Relaxed structures: CsSb2S4

One point defect at a time was put into CsSb2S4: S vacancy (site 4 of 4); Sb vacancy (site 2 of 2); Cs vacancy. The perfect cell has 28 atoms. Its lattice was held, and the atoms relaxed.

CsSb2S4 (P-1), relaxed in PBE (VASP):
{"group": "P-1", "cell": {"a": 6.726, "b": 7.068, "c": 9.807, "alpha": 90.11, "beta": 99.25, "gamma": 103.69}, "sites": [["Cs", "2i", 0.1546, 0.2932, 0.9166], ["S", "2i", 0.073, 0.7842, 0.7706], ["S", "2i", 0.1631, 0.6943, 0.4163], ["S", "2i", 0.4297, 0.9311, 0.0804], ["S", "2i", 0.471, 0.4194, 0.2746], ["Sb", "2i", 0.185, 0.3569, 0.4441], ["Sb", "2i", 0.4051, 0.8795, 0.6816]]}

A neutral S vacancy (site 4 of 4) in CsSb2S4 (P-1), 28-atom cell, relaxed in PBE (VASP):
27
Lattice="-5.4261 6.5764 0.0158 -8.71 -6.4692 0.0282 -1.618 -4.8943 9.6768" pbc="T T T"
Cs -1.864 1.175 0.82
Cs -8.848 1.254 0.762
S -8.292 -2.586 0.881
S -6.62 3.947 0.857
S -6.906 -5.63 2.237
S -5.369 0.904 2.237
S -4.826 -2.587 2.642
S -11.954 -2.522 2.822
Sb -7.121 -3.322 3.045
Sb -5.547 3.199 3.183
S -9.199 -0.332 3.923
S -2.435 -0.417 4.079
Sb -4.873 -0.449 4.326
Sb -11.574 -0.214 4.381
Sb -3.977 -4.522 5.211
Sb -10.924 -4.349 5.398
S -13.346 -4.46 5.709
Sb -10.435 -8.07 6.603
Sb -8.512 -1.47 6.699
S -10.862 -2.169 6.986
S -4.035 -2.244 6.986
S -8.781 0.849 7.43
S -10.355 -5.72 7.462
Cs -6.917 -6.044 8.827
Cs -13.957 -5.929 8.941
S -9.256 -8.705 8.994
S -7.502 -2.138 8.982

A neutral Sb vacancy (site 2 of 2) in CsSb2S4 (P-1), 28-atom cell, spin-polarized, relaxed in PBE (VASP):
27
Lattice="-5.4261 6.5764 0.0158 -8.71 -6.4692 0.0282 -1.618 -4.8943 9.6768" pbc="T T T"
S -8.11 -2.719 0.514
S -6.575 3.987 0.777
Cs -1.819 1.142 0.927
Cs -8.594 1.058 0.97
S -7.168 -5.727 2.248
S -5.066 0.685 2.239
S -4.65 -2.959 2.728
S -11.877 -2.548 2.856
Sb -6.959 -3.374 3.103
Sb -5.416 2.838 3.075
S -9.558 -0.211 4.093
Sb -12.068 -0.42 4.35
S -9.943 -7.447 4.534
Sb -3.956 -4.277 5.154
Sb -11.181 -4.178 5.445
S -6.398 -4.307 5.556
S -13.591 -4.172 5.672
Sb -8.639 -1.285 6.54
Sb -10.594 -7.707 6.755
S -10.951 -2.155 6.946
S -4.023 -2.192 7.056
S -8.961 0.943 7.451
S -10.727 -5.458 7.645
S -9.068 -8.652 8.529
Cs -14.125 -5.86 8.827
Cs -6.831 -5.947 8.921
S -7.58 -2.096 8.9

A neutral Cs vacancy in CsSb2S4 (P-1), 28-atom cell, spin-polarized, relaxed in PBE (VASP):
27
Lattice="-5.4261 6.5764 0.0158 -8.71 -6.4692 0.0282 -1.618 -4.8943 9.6768" pbc="T T T"
S -6.42 3.914 0.711
S -8.321 -2.634 0.818
Cs -1.905 1.159 0.786
S -5.356 0.837 2.209
S -7.255 -5.654 2.389
S -4.925 -2.684 2.707
S -11.972 -2.516 2.773
Sb -7.288 -3.306 3.119
Sb -5.496 3.066 3.249
S -2.427 -0.489 4.01
S -9.553 -0.221 4.034
Sb -4.857 -0.563 4.246
Sb -11.971 -0.371 4.466
Sb -10.844 -4.382 5.305
Sb -3.943 -4.277 5.411
S -6.355 -4.468 5.745
S -13.271 -4.405 5.664
Sb -8.556 -1.3 6.324
Sb -10.288 -8.03 6.61
S -10.753 -2.236 6.9
S -3.933 -2.158 7.05
S -10.235 -5.688 7.392
S -8.706 0.897 7.434
S -9.269 -8.757 8.941
S -7.487 -2.144 8.88
Cs -6.91 -6.172 8.964
Cs -13.376 -5.647 9.12
